Relaxed structures: AgCuClBr

In AgCuClBr, every Cu atom was replaced by Li, Na, Au or Hg. Each began in the structure of AgCuClBr, and the atoms and the lattice relaxed within its symmetry.

AgCuClBr (P3m1), relaxed in PBEsol (VASP):
{"group": "P3m1", "cell": {"a": 3.972, "c": 6.829}, "sites": [["Ag", "1b", "1/3", "2/3", 0.8659], ["Br", "1b", "1/3", "2/3", 0.4853], ["Cl", "1a", 0, 0, 0.0337], ["Cu", "1a", 0, 0, 0.365]]}

AgNaClBr (P3m1), held on the lattice of AgCuClBr, relaxed in PBEsol (VASP):
{"group": "P3m1", "cell": {"a": 3.972, "c": 6.829}, "sites": [["Ag", "1b", "1/3", "2/3", 0.8844], ["Br", "1b", "1/3", "2/3", 0.518], ["Cl", "1a", 0, 0, 0.9964], ["Na", "1a", 0, 0, 0.3512]]}
